Relaxed structures: HfZrO4

Films of HfZrO4 with (010) faces were cut to different thicknesses. Each has the bulk's composition, and bare surfaces. Indices refer to the conventional cell of the ordered crystal (P21/m). On the tetragonal axes of the simpler crystal in which Zr and Hf aren't told apart, (010) is of the type {100}. The in-plane lattice was held at the bulk's, and all atoms relaxed.

HfZrO4 (P21/m), relaxed in PBEsol (VASP):
{"group": "P2_1/m", "cell": {"a": 5.153, "b": 3.57, "c": 7.137, "beta": 90.0}, "sites": [["Hf", "2e", 0.2488, 0.25, 0.8759], ["O", "2e", 0.0459, 0.75, 0.3723], ["O", "2e", 0.0493, 0.75, 0.8776], ["O", "2e", 0.4513, 0.25, 0.6266], ["O", "2e", 0.4534, 0.25, 0.1234], ["Zr", "2e", 0.251, 0.25, 0.374]]}

The (010) surface of HfZrO4 (P21/m), 3.6 Å film, relaxed in PBEsol (VASP):
12
Lattice="7.1373 0.0032 0 -0.0018 5.1534 0 0 0 14.7851" pbc="T T F"
O 6.272 2.664 6.436
O 6.271 5.072 6.436
O 2.647 2.668 6.465
O 2.646 5.064 6.465
Hf 0.877 3.865 6.924
Zr 4.474 3.867 6.897
Zr 2.662 1.29 7.889
Hf 6.258 1.291 7.861
O 0.864 0.085 8.349
O 4.489 0.092 8.32
O 0.863 2.493 8.349
O 4.488 2.488 8.32

The (010) surface of HfZrO4 (P21/m), 5.4 Å film, relaxed in PBEsol (VASP):
18
Lattice="7.1373 0.0032 0 -0.0018 5.1534 0 0 0 16.5703" pbc="T T F"
O 6.25 2.991 5.978
O 2.675 4.866 6.021
Hf 0.884 3.917 6.609
Zr 4.472 3.923 6.585
O 6.28 0.123 6.693
O 2.633 2.572 6.705
O 1.132 0.003 8.285
O 4.259 0.033 8.285
Hf 6.24 1.258 8.285
Zr 2.677 1.406 8.285
O 0.597 2.678 8.285
O 4.713 2.656 8.285
O 6.28 0.123 9.877
O 2.633 2.572 9.865
Hf 0.884 3.917 9.961
Zr 4.472 3.923 9.985
O 2.675 4.866 10.549
O 6.25 2.991 10.593

The (010) surface of HfZrO4 (P21/m), 7.1 Å film, relaxed in PBEsol (VASP):
24
Lattice="7.1373 0.0032 0 -0.0018 5.1534 0 0 0 18.3554" pbc="T T F"
O 6.258 2.202 6.348
O 2.662 2.216 6.353
O 2.636 4.615 6.408
O 6.28 4.615 6.404
Zr 4.471 3.341 6.747
Hf 0.881 3.353 6.776
Zr 2.667 0.822 7.868
Hf 6.254 0.819 7.866
O 0.875 1.93 8.161
O 4.477 1.93 8.154
O 0.875 4.602 8.343
O 4.476 4.621 8.306
O 2.66 0.536 10.049
O 6.26 0.555 10.012
O 2.658 3.227 10.202
O 6.261 3.227 10.195
Hf 0.882 4.338 10.489
Zr 4.469 4.335 10.488
Zr 2.665 1.816 11.608
Hf 6.254 1.803 11.58
O 4.499 0.542 11.948
O 0.855 0.542 11.952
O 4.474 2.941 12.003
O 0.877 2.954 12.008
